Relaxed structures: Ga2Te5

In Ga2Te5, a fraction x of the Ga atoms was replaced by In. Every composition used one cell of 7 atoms with 2 of these sites, and the atoms and the lattice relaxed.

InGaTe5 (I-4), relaxed in r2SCAN (VASP):
{"group": "I-4", "cell": {"a": 8.192, "c": 7.185}, "sites": [["Ga", "2d", 0, 0.5, 0.75], ["In", "2c", 0, 0.5, 0.25], ["Te", "2a", 0, 0, 0], ["Te", "8g", 0.176, 0.6817, 0.5164]]}

InGaTe5 (I-4), relaxed in LDA (GPAW):
{"group": "I-4", "cell": {"a": 7.814, "c": 6.967}, "sites": [["Ga", "2d", 0, 0.5, 0.75], ["In", "2c", 0, 0.5, 0.25], ["Te", "2a", 0, 0, 0], ["Te", "8g", 0.1742, 0.7006, 0.5155]]}
